Computed properties of Ge6SSeTe4 (Cm)

This crystal was derived from Pb6SSeTe4 (Cm; itself made from PbTe by substitution) by replacing Pb by Zn, then replacing Zn by Ge.

The DFT code relaxed the cell in PBEsol, with the DFT code's soft PAW datasets, plane waves to 420 eV, Gaussian smearing of 0.1 eV. A copy was also relaxed with the machine-learned potential MACE-MPA-0.

Computing times, on virtual CPUs of a shared AMD EPYC server
Method | k-points | One run
PBEsol | 7×3×7 | 2.2 min on 1 CPU
MACE-MPA-0 | n/a | under 1 s on 1 CPU
One run is the wall time to compute the 12-atom cell from scratch, at fixed geometry with those k-points, plus any analysis of its bands, orbitals and charges, which differs between methods.

An atom moved by 1.1 Å as the cell relaxed, so its bonds may not be those that it was built with. The cell's proportions changed by 27% as it relaxed. A machine-learned potential finds that this structure, once disturbed, distorts and gains at least 11 meV per atom. The formation energy's elemental references include the S8 molecule. The density of states is a broadened average over interpolated bands, and can be 20% or more from the value at the Fermi level itself.

Monoclinic, Cm (No. 8), with a = 18.377 Å, b = 3.962 Å, c = 10.155 Å, β = 115.9°
S 2a (0.0383, 0, 0.4538)
Se 2a (0.6287, 0, 0.8193)
Te 2a (0.9962, 0, 0.9892), 2a (0.3867, 0, 0.5847), 2a (0.6993, 0, 0.2924), 2a (0.3564, 0, 0.1429)
Ge 2a (0.7856, 0, 0.5994), 2a (0.0251, 0, 0.7393), 2a (0.3826, 0, 0.8722), 2a (0.6211, 0, 0.5597), 2a (0.8842, 0, 0.3473), 2a (0.1958, 0, 0.0998)

The polar vibrations of monochalcogenides of Ge, Sn or Pb are sensitive to the pseudopotential, the basis and, with a narrow gap or none, the k-mesh. Under one functional, two programs can differ on them by tens of cm⁻¹, and even on whether the cell is stable, so a difference between methods needn't come from the functional. At 0 K, PBEsol finds almost no stiffness against one strain.

Method | Formation energy (eV/atom) | Volume per atom (Å³) | Density of states within 0.4 eV of E_F (states/eV per atom) | Highest phonon at Γ (cm⁻¹)
PBEsol | −0.027 | 27.71 | 0.17 | 263
MACE-MPA-0 | −0.071 | 32.47 | n/a | 266

It has no band gap in PBEsol, and the states at the Fermi level are mainly Ge p and Te p. r2SCAN in a DFT program has no result, as its relaxation didn't settle in 14 steps.